Relaxed structures: Sn3S2Se4

Sheets with different numbers of layers were taken from layered Sn3S2Se4, stacked as in the bulk. Each sheet stands free in vacuum, and its atoms and in-plane lattice relaxed.

Sn3S2Se4 (C2/m), relaxed in r2SCAN+D3(BJ) (VASP):
{"group": "C2/m", "cell": {"a": 13.951, "b": 3.773, "c": 8.949, "beta": 105.32}, "sites": [["S", "4i", 0.1447, 0, 0.0233], ["Se", "4i", 0.0285, 0.5, 0.2991], ["Se", "4i", 0.198, 0, 0.6384], ["Sn", "2c", 0, 0, 0.5], ["Sn", "4i", 0.1686, 0.5, 0.8374]]}

Sn3S2Se4 (C2/m), relaxed in PBE+D3(BJ) (VASP):
{"group": "C2/m", "cell": {"a": 13.608, "b": 3.786, "c": 8.845, "beta": 103.52}, "sites": [["S", "4i", 0.1411, 0, 0.0262], ["Se", "4i", 0.0324, 0.5, 0.2953], ["Se", "4i", 0.2022, 0, 0.6348], ["Sn", "2c", 0, 0, 0.5], ["Sn", "4i", 0.1686, 0.5, 0.8375]]}

A sheet of Sn3S2Se4 (C2/m), 1 layer, relaxed in r2SCAN+D3(BJ) (VASP):
9
Lattice="9.9522 -0.0004 0 -0.7135 3.7009 0 0 0 16.2141" pbc="T T F"
Se 5.346 1.031 6.504
Se 1.739 2.255 6.525
S 8.174 3.495 6.674
Sn 3.194 0.616 8.107
Sn 9.553 1.842 8.123
Sn 6.073 3.09 8.091
S 7.453 1.437 9.541
Se 1.042 0.201 9.71
Se 3.935 2.678 9.689

A sheet of Sn3S2Se4 (C2/m), 1 layer, relaxed in PBE+D3(BJ) (VASP):
9
Lattice="9.966 -0.0005 0 -0.7146 3.7063 0 0 0 16.2141" pbc="T T F"
Se 5.354 1.032 6.484
Se 1.744 2.258 6.498
S 8.182 3.499 6.652
Sn 3.198 0.617 8.107
Sn 9.567 1.845 8.116
Sn 6.081 3.094 8.098
S 7.467 1.44 9.562
Se 1.043 0.201 9.73
Se 3.939 2.681 9.716

A sheet of Sn3S2Se4 (C2/m), 2 layers, relaxed in r2SCAN+D3(BJ) (VASP):
18
Lattice="9.9568 -0.0002 0 -0.7138 3.7022 0 0 0 22.1749" pbc="T T F"
Se 5.36 1.033 6.394
Se 1.753 2.258 6.408
S 8.178 3.497 6.556
Sn 3.208 0.619 7.992
Sn 9.564 1.844 7.997
Sn 6.083 3.093 7.985
S 7.467 1.44 9.43
Se 1.046 0.202 9.583
Se 3.947 2.681 9.58
Se 1.779 2.263 12.592
Se 8.121 3.486 12.595
S 5.315 1.025 12.745
Sn 3.218 0.62 14.178
Sn 9.574 1.846 14.183
Sn 5.985 3.074 14.189
S 3.89 2.67 15.619
Se 1.073 0.207 15.767
Se 7.422 1.431 15.781

A sheet of Sn3S2Se4 (C2/m), 2 layers, relaxed in PBE+D3(BJ) (VASP):
18
Lattice="9.9818 -0.0003 0 -0.7156 3.7116 0 0 0 22.1749" pbc="T T F"
Se 5.362 1.034 6.478
Se 1.752 2.263 6.494
S 8.19 3.504 6.642
Sn 3.21 0.619 8.103
Sn 9.579 1.847 8.099
Sn 6.089 3.099 8.09
S 7.478 1.442 9.551
Se 1.039 0.2 9.709
Se 3.954 2.687 9.711
Se 1.793 2.271 12.465
Se 8.144 3.495 12.464
S 5.336 1.029 12.624
Sn 3.235 0.624 14.076
Sn 9.604 1.852 14.072
Sn 6.009 3.083 14.085
S 3.909 2.678 15.533
Se 1.08 0.208 15.681
Se 7.452 1.437 15.697
